Monoclinic Ca8Te3SeH8 from first principles

This crystal was modelled from Sr2TeH2 (I4/mmm) by replacing 25% of the Te by Se in an ordered pattern, then replacing Sr by Ca.

Method
The geometry is from PBEsol (VASP, 520 eV cutoff) under symmetry constraints. Single-point runs followed with the hybrid HSE06 (VASP) and r2SCAN (GPAW). Values from the machine-learned potential PET-OMat-S follow a separate relaxation.

Computing times, on virtual CPUs of a shared Intel Xeon server
Method | k-points | One run
PBEsol (VASP) | 5×4×4 | not given
r2SCAN (GPAW) | 5×4×4 | 41 min on 8 CPUs
HSE06 (VASP) | 3×2×2 | not given
PET-OMat-S | n/a | under 1 s on 1 CPU
One run is the wall time to compute the 20-atom cell from scratch, at fixed geometry with those k-points, plus any analysis of its bands, orbitals and charges, which differs between methods.

Spin-orbit coupling is left out of the properties listed below, though the crystal holds Te.

Structure
Monoclinic, C2/m (No. 12), with a = 10.949 Å, b = 10.952 Å, c = 6.526 Å, β = 114.7°
H 4h (0, 0.1232, 1/2), 8j (0.2497, 0.1249, 0.506), 4h (0, 0.3735, 1/2)
Ca 8j (0.0742, 0.2463, 0.296), 4i (0.3224, 0, 0.303), 4i (0.1737, 0, 0.712)
Se 2a (0, 0, 0)
Te 4e (1/4, 1/4, 0), 2b (0, 1/2, 0)

Properties
Property | Method and value
Band gap (eV) | PBEsol gives 1.25, HSE06 gives 2.06, r2SCAN gives 1.76
Formation energy (eV/atom) | PBEsol gives −1.056, PET-OMat-S gives −1.026
Volume per atom (Å³) | PBEsol gives 17.77, PET-OMat-S gives 18.55
Bulk modulus (GPa) | PET-OMat-S gives 44

In PBEsol the gap is direct; the valence edge is mainly Te p; the conduction edge is mainly Ca d and Ca s.

Stability
At 0 K, PET-OMat-S finds no imaginary vibration in a supercell of 40 atoms.